Relaxed structures: InAl2N3

One point defect at a time was put into InAl2N3: N vacancy (site 5 of 6); Al vacancy (site 2 of 4); In vacancy (site 2 of 2). The perfect cell has 36 atoms. Its lattice was held, and the atoms relaxed.

InAl2N3 (Cm), relaxed in PBE (Quantum ESPRESSO):
{"group": "Cm", "cell": {"a": 12.076, "b": 3.255, "c": 7.724, "beta": 104.75}, "sites": [["Al", "2a", 0.0495, 0, 0.6089], ["Al", "2a", 0.1047, 0, 0.2256], ["Al", "2a", 0.395, 0, 0.2748], ["Al", "2a", 0.4504, 0, 0.8946], ["In", "2a", 0.2213, 0.5, 0.9529], ["In", "2a", 0.2781, 0.5, 0.5496], ["N", "2a", 0.0846, 0.5, 0.0877], ["N", "2a", 0.1341, 0.5, 0.6695], ["N", "2a", 0.2604, 0, 0.3657], ["N", "2a", 0.3369, 0, 0.0229], ["N", "2a", 0.4409, 0.5, 0.7539], ["N", "2a", 0.484, 0.5, 0.3539]]}

A neutral N vacancy (site 5 of 6) in InAl2N3 (Cm), 36-atom cell, spin-polarized, relaxed in PBE (Quantum ESPRESSO):
35
Lattice="1.957 0 -7.4722 -6.038 -4.883 0.0074 -6.038 4.883 0.0074" pbc="T T T"
In -0.563 -1.628 -7.237
In -6.878 -0.004 -7.102
In -0.84 1.632 -7.109
Al -3.66 -3.225 -6.675
Al -3.66 -0.03 -6.675
Al -3.718 3.255 -6.592
N -3.854 -1.628 -5.612
N -9.904 0.021 -5.622
N -3.866 1.607 -5.63
N -6.358 -3.247 -4.987
N -6.358 -0.009 -4.987
N -6.32 3.255 -5.003
Al 0.577 0.009 -4.558
Al -5.461 1.619 -4.551
Al -5.444 -1.628 -4.541
In -2.251 -1.628 -4.137
In -8.333 -0.007 -4.094
In -2.295 1.634 -4.101
N -8.493 -1.628 -2.696
N -2.43 -0.011 -2.723
N -8.468 1.639 -2.715
N -5.161 -1.628 -2.635
N -11.207 0.009 -2.619
N -5.169 1.618 -2.626
Al -4.225 -3.234 -2.028
Al -4.225 -0.021 -2.028
Al -4.262 3.255 -2.049
Al -6.868 -1.628 -1.679
Al -0.834 0.117 -1.731
Al -6.871 1.51 -1.723
N -6.891 -3.226 -0.628
N -6.891 -0.029 -0.628
N -3.986 -3.207 -0.157
N -3.986 -0.048 -0.157
N -4.128 3.255 -0.172

A neutral Al vacancy (site 2 of 4) in InAl2N3 (Cm), 36-atom cell, spin-polarized, relaxed in PBE (Quantum ESPRESSO):
35
Lattice="1.957 0 -7.4722 -6.038 -4.883 0.0074 -6.038 4.883 0.0074" pbc="T T T"
In -0.799 -1.609 -7.121
In -6.877 0 -7.086
In -0.799 1.609 -7.121
Al -3.694 -3.203 -6.7
Al -3.696 0 -6.678
Al -3.694 3.203 -6.7
N -9.67 0 -5.791
N -3.838 -1.608 -5.617
N -3.838 1.608 -5.617
N -6.453 -3.031 -5.059
N -6.453 3.031 -5.059
N -6.366 0 -4.979
Al -5.414 -1.584 -4.525
Al -5.414 1.584 -4.525
In -2.262 -1.61 -4.094
In -8.374 0 -4.088
In -2.262 1.61 -4.094
N -8.471 -1.634 -2.727
N -2.425 0 -2.716
N -8.471 1.634 -2.727
N -5.15 -1.612 -2.627
N -5.15 1.612 -2.627
N -11.151 0 -2.394
Al -4.222 -3.226 -2.059
Al -4.222 3.226 -2.059
Al -4.233 0 -2.038
Al -6.873 -1.617 -1.681
Al -0.829 0 -1.658
Al -6.873 1.617 -1.681
N -6.903 -3.236 -0.65
N -6.909 0 -0.639
N -6.903 3.236 -0.65
N -4.021 -3.232 -0.179
N -4.031 0 -0.166
N -4.021 3.232 -0.179
